Fe3Pt (Immm)

The starting structure is a calculated one from the Alexandria database (agm003164232).

Method
VASP relaxed the cell in PBEsol, with PBE PAW potentials (Fe, Pt), a 450 eV cutoff, Gaussian smearing of 0.1 eV. A copy was also relaxed with the machine-learned potential PET-OMat-S.

Computing times, on virtual CPUs of a shared Intel Xeon server
Method | k-points | One run
PBEsol (VASP) | 14×14×14 | not given
mBEEF (VASP) | 14×14×14 | not given
revTPSS (VASP) | 14×14×14 | not given
RPA@PBEsol (VASP) | n/a | not given
PET-OMat-S | n/a | under 1 s on 1 CPU
PBEsol+DMFT (w2dynamics) | 14×14×14 | 13 min on 8 CPUs
One run is the wall time to compute the 4-atom cell from scratch, at fixed geometry with those k-points, plus any analysis of its bands, orbitals and charges, which differs between methods. The RPA's time for a cell covers about twenty starts of its program, on the primitive cell and several k-meshes, which count as one run. DMFT's k-points and times are for primitive cells, which can have fewer atoms, and one run covers its bands and all the iterations of its loop.

The anisotropy is the energy with the spins across an axis, as a mean over such directions, less that with them along it. Here that axis is the orthorhombic axis of 8.26 Å. It is the spin-orbit part alone, with no dipolar or shape energy, for a perfectly ordered crystal at 0 K, from the magnetic force theorem on a finer k-mesh than the one listed (in the first method, 23×23×23). In tests on 17 metals, PBEsol gave the measured sign for 16, but came within a factor of two for only 10. Bulk Fe3Pt was computed with parallel spins. At its relaxed geometry under PBEsol, the lower of two antiparallel starts ends about 95 meV per magnetic atom higher, and no other order was tried.

Structure
{"space_group": "Immm (No. 71)", "abc_angstrom": [2.873, 4.186, 8.257], "angles": [90, 90, 90], "sites": [["Fe", "2a", 0, 0, 0], ["Fe", "4j", 0.5, 0, 0.2387], ["Pt", "2c", 0, 0, 0.5]]}

Stability
At 0 K, PBEsol finds no imaginary vibration at the zone centre. The RPA's numerical error is about 5 meV per atom in a crystal with a clear gap and 15 in one without (40 in a magnetic metal), or at times three times that, so it doesn't resolve smaller differences. Its formation energies count from magnetic elements whose own energies can be 0.1 to 0.2 eV per atom off. In RPA@PBEsol (VASP), at the PBEsol geometry and so with some strain energy, this crystal's formation energy from the elements is −0.147 eV/atom.

Properties
Property | PBEsol | PET-OMat-S
Formation energy (eV/atom) | −0.042 | −0.080
Spin moment per atom (μB) | 2.13 | n/a
Volume per atom (Å³) | 12.41 | 12.97
Magnetocrystalline anisotropy (positive for an easy axis), in meV/atom | 0.331 | n/a

It has no band gap in PBEsol, and the states at the Fermi level are mainly Fe d. In GPAW, PBEsol gives a magnetocrystalline anisotropy (positive for an easy axis) of 0.267 meV/atom. Dynamical mean-field theory (PBEsol+DMFT in w2dynamics; U = 6.6 eV and J = 0.82 eV on Fe d) describes the paramagnet at 600 K. Such results depend on U and J. The paramagnet is a bad metal, in which d electrons of Fe scatter too strongly to form quasiparticles, so it has no mass enhancement. It has unscreened d moments of up to 2.3 μB.

Experiment
A sample of this composition has been made, with a cell that fits Fm-3m (quoted by Okafor et al., 2024).